Relaxed structures: ZrMoSn2S8

In ZrMoSn2S8, every Mo atom was replaced by Ti, W or Pt. Each began in the structure of ZrMoSn2S8, and the atoms and the lattice relaxed within its symmetry.

ZrTiSn2S8 (C2/m), relaxed in r2SCAN (VASP):
{"group": "C2/m", "cell": {"a": 12.495, "b": 7.333, "c": 7.185, "beta": 123.29}, "sites": [["S", "4i", 0.239, 0, 0.7353], ["S", "4i", 0.2498, 0.5, 0.7481], ["S", "8j", 0, 0.2376, 0.2609], ["Sn", "4f", 0.25, 0.25, 0.5], ["Ti", "2c", 0, 0, 0.5], ["Zr", "2a", 0, 0, 0]]}

ZrTiSn2S8 (C2/m), relaxed in PBEsol (GPAW):
{"group": "C2/m", "cell": {"a": 12.314, "b": 7.282, "c": 7.06, "beta": 123.18}, "sites": [["S", "4i", 0.24, 0, 0.741], ["S", "4i", 0.2483, 0.5, 0.7521], ["S", "8j", 0.0034, 0.2395, 0.7423], ["Sn", "4f", 0.25, 0.25, 0.5], ["Ti", "2c", 0, 0, 0.5], ["Zr", "2a", 0, 0, 0]]}

ZrWSn2S8 (C2/m), relaxed in PBEsol (GPAW):
{"group": "C2/m", "cell": {"a": 12.565, "b": 7.357, "c": 7.002, "beta": 122.91}, "sites": [["S", "4i", 0.2264, 0, 0.7346], ["S", "4i", 0.242, 0, 0.2276], ["S", "8j", 0.0025, 0.2393, 0.2669], ["Sn", "4f", 0.25, 0.25, 0.5], ["W", "2c", 0, 0, 0.5], ["Zr", "2a", 0, 0, 0]]}

ZrPtSn2S8 (C2/m), relaxed in PBEsol (GPAW):
{"group": "C2/m", "cell": {"a": 12.423, "b": 7.34, "c": 6.987, "beta": 123.47}, "sites": [["Pt", "2c", 0, 0, 0.5], ["S", "4i", 0.2293, 0, 0.732], ["S", "4i", 0.2448, 0, 0.2323], ["S", "8j", 0.0031, 0.2426, 0.2705], ["Sn", "4f", 0.25, 0.25, 0.5], ["Zr", "2a", 0, 0, 0]]}
